Relaxed structures: MgMn

In MgMn, every Mn atom was replaced by Sc, Ag or In. Each began in the structure of MgMn, and the atoms and the lattice relaxed within its symmetry.

MgMn (Pm-3m), spin-polarized, relaxed in LDA (VASP):
{"group": "Pm-3m", "cell": {"a": 3.127}, "sites": [["Mg", "1a", 0, 0, 0], ["Mn", "1b", 0.5, 0.5, 0.5]]}

MgMn (Pm-3m), spin-polarized, relaxed in LAK (VASP):
{"group": "Pm-3m", "cell": {"a": 3.314}, "sites": [["Mg", "1a", 0, 0, 0], ["Mn", "1b", 0.5, 0.5, 0.5]]}

MgSc (Pm-3m), relaxed in LAK (VASP):
{"group": "Pm-3m", "cell": {"a": 3.615}, "sites": [["Mg", "1a", 0, 0, 0], ["Sc", "1b", 0.5, 0.5, 0.5]]}

MgIn (Pm-3m), unstable to distortion according to a learned potential, relaxed in r2SCAN (VASP):
{"group": "Pm-3m", "cell": {"a": 3.573}, "sites": [["In", "1b", 0.5, 0.5, 0.5], ["Mg", "1a", 0, 0, 0]]}

MgIn (Pm-3m), unstable to distortion according to a learned potential, relaxed in PBEsol (GPAW):
{"group": "Pm-3m", "cell": {"a": 3.557}, "sites": [["In", "1b", 0.5, 0.5, 0.5], ["Mg", "1a", 0, 0, 0]]}

MgIn (Pm-3m), unstable to distortion according to a learned potential, relaxed in LDA (VASP):
{"group": "Pm-3m", "cell": {"a": 3.519}, "sites": [["In", "1b", 0.5, 0.5, 0.5], ["Mg", "1a", 0, 0, 0]]}

MgIn (Pm-3m), unstable to distortion according to a learned potential, relaxed in LAK (VASP):
{"group": "Pm-3m", "cell": {"a": 3.617}, "sites": [["In", "1b", 0.5, 0.5, 0.5], ["Mg", "1a", 0, 0, 0]]}

MgAg (Pm-3m), held on the lattice of MgMn, relaxed in r2SCAN (VASP):
{"group": "Pm-3m", "cell": {"a": 3.283}, "sites": [["Ag", "1b", 0.5, 0.5, 0.5], ["Mg", "1a", 0, 0, 0]]}

MgAg (Pm-3m), held on the lattice of MgMn, relaxed in PBEsol (GPAW):
{"group": "Pm-3m", "cell": {"a": 3.19}, "sites": [["Ag", "1b", 0.5, 0.5, 0.5], ["Mg", "1a", 0, 0, 0]]}

MgAg (Pm-3m), held on the lattice of MgMn, relaxed in LDA (VASP):
{"group": "Pm-3m", "cell": {"a": 3.127}, "sites": [["Ag", "1b", 0.5, 0.5, 0.5], ["Mg", "1a", 0, 0, 0]]}

MgAg (Pm-3m), held on the lattice of MgMn, relaxed in LAK (VASP):
{"group": "Pm-3m", "cell": {"a": 3.314}, "sites": [["Ag", "1b", 0.5, 0.5, 0.5], ["Mg", "1a", 0, 0, 0]]}
